Relaxed structures: HfTiO4

In HfTiO4, a fraction x of the Ti atoms was replaced by Zr. Every composition used one cell of 12 atoms with 2 of these sites, and the atoms and the lattice relaxed.

HfTiO4 (P21), relaxed in PBEsol (VASP):
{"group": "P2_1", "cell": {"a": 4.935, "b": 5.026, "c": 5.106, "beta": 99.58}, "sites": [["Hf", "2a", 0.2815, 0.4603, 0.4576], ["O", "2a", 0.06, 0.3244, 0.0808], ["O", "2a", 0.0865, 0.1485, 0.5979], ["O", "2a", 0.4404, 0.7658, 0.2196], ["O", "2a", 0.448, 0.7453, 0.7387], ["Ti", "2a", 0.2746, 0.0557, 0.9622]]}

Hf2ZrTiO8 (P1), relaxed in PBEsol (VASP):
12
Lattice="5.0312 0.0283 0.0003 0.0283 5.0952 0.0293 -0.8655 0.0253 5.1618" pbc="T T T"
Zr 3.583 2.795 0.211
O 0.309 1.612 0.497
O 2.036 3.958 1.152
O 2.581 1.304 1.439
O 4.348 3.431 2.094
Hf 1.029 2.347 2.396
Hf 3.19 4.922 2.819
O -0.162 0.878 3.128
O 1.676 3.796 3.758
O 2.069 1.281 4.03
O 4.025 4.284 4.692
Ti 0.48 0.284 4.933
